Relaxed structures: TaWS3Te

In TaWS3Te, one Ta atom in 4 was replaced by V or Sb. All runs used one cell of 24 atoms, in which the atoms and the lattice relaxed.

TaWS3Te (P3m1), relaxed in r2SCAN+D3(BJ) (VASP):
{"group": "P3m1", "cell": {"a": 3.335, "c": 12.638}, "sites": [["S", "1b", "1/3", "2/3", 0.3837], ["S", "1c", "2/3", "1/3", 0.6213], ["S", "1c", "2/3", "1/3", 0.8659], ["Ta", "1b", "1/3", "2/3", 0.7433], ["Te", "1b", "1/3", "2/3", 0.1172], ["W", "1c", "2/3", "1/3", 0.2686]]}

V substituting for Ta in TaWS3Te (P3m1), 1 in 4, relaxed in r2SCAN+D3(BJ) (VASP):
{"group": "P3m1", "cell": {"a": 6.64, "c": 12.588}, "sites": [["S", "1a", 0, 0, 0.6154], ["S", "1c", "2/3", "1/3", 0.1371], ["S", "1c", "2/3", "1/3", 0.3763], ["S", "3d", 0.1603, 0.3206, 0.3773], ["S", "3d", 0.161, 0.322, 0.1354], ["S", "3d", 0.5001, 0.0001, 0.6152], ["Ta", "3d", 0.0116, 0.5058, 0.257], ["Te", "1a", 0, 0, 0.8835], ["Te", "3d", 0.5, 0, 0.8839], ["V", "1a", 0, 0, 0.256], ["W", "1c", "2/3", "1/3", 0.7313], ["W", "3d", 0.1668, 0.3336, 0.7312]]}

V substituting for Ta in TaWS3Te (P3m1), 1 in 4, relaxed in rev-vdW-DF2 (VASP):
{"group": "P3m1", "cell": {"a": 6.642, "c": 12.548}, "sites": [["S", "1a", 0, 0, 0.6142], ["S", "1c", "2/3", "1/3", 0.1346], ["S", "1c", "2/3", "1/3", 0.3778], ["S", "3d", 0.1604, 0.3208, 0.3781], ["S", "3d", 0.1612, 0.3224, 0.1335], ["S", "3d", 0.5001, 0.0001, 0.6139], ["Ta", "3d", 0.0093, 0.5047, 0.2565], ["Te", "1a", 0, 0, 0.8862], ["Te", "3d", 0.5, 0, 0.8867], ["V", "1a", 0, 0, 0.2553], ["W", "1c", "2/3", "1/3", 0.7316], ["W", "3d", 0.1668, 0.3337, 0.7315]]}

Sb substituting for Ta in TaWS3Te (P3m1), 1 in 4, relaxed in r2SCAN+D3(BJ) (VASP):
{"group": "P3m1", "cell": {"a": 6.779, "c": 12.635}, "sites": [["S", "1a", 0, 0, 0.6171], ["S", "1c", "2/3", "1/3", 0.1374], ["S", "1c", "2/3", "1/3", 0.3734], ["S", "3d", 0.1761, 0.3521, 0.1305], ["S", "3d", 0.1789, 0.3577, 0.3838], ["S", "3d", 0.5004, 0.0007, 0.6174], ["Sb", "1a", 0, 0, 0.2629], ["Ta", "3d", 0.0158, 0.5079, 0.2558], ["Te", "1a", 0, 0, 0.8805], ["Te", "3d", 0.5001, 0.0001, 0.8807], ["W", "1c", "2/3", "1/3", 0.7313], ["W", "3d", 0.1667, 0.3335, 0.7309]]}

Sb substituting for Ta in TaWS3Te (P3m1), 1 in 4, relaxed in rev-vdW-DF2 (VASP):
{"group": "P3m1", "cell": {"a": 6.789, "c": 12.564}, "sites": [["S", "1a", 0, 0, 0.6158], ["S", "1c", "2/3", "1/3", 0.1349], ["S", "1c", "2/3", "1/3", 0.3746], ["S", "3d", 0.1772, 0.3544, 0.1277], ["S", "3d", 0.18, 0.36, 0.385], ["S", "3d", 0.5003, 0.0007, 0.6162], ["Sb", "1a", 0, 0, 0.2619], ["Ta", "3d", 0.0129, 0.5064, 0.2551], ["Te", "1a", 0, 0, 0.8836], ["Te", "3d", 0.5001, 0.0002, 0.8838], ["W", "1c", "2/3", "1/3", 0.7316], ["W", "3d", 0.1667, 0.3335, 0.7312]]}
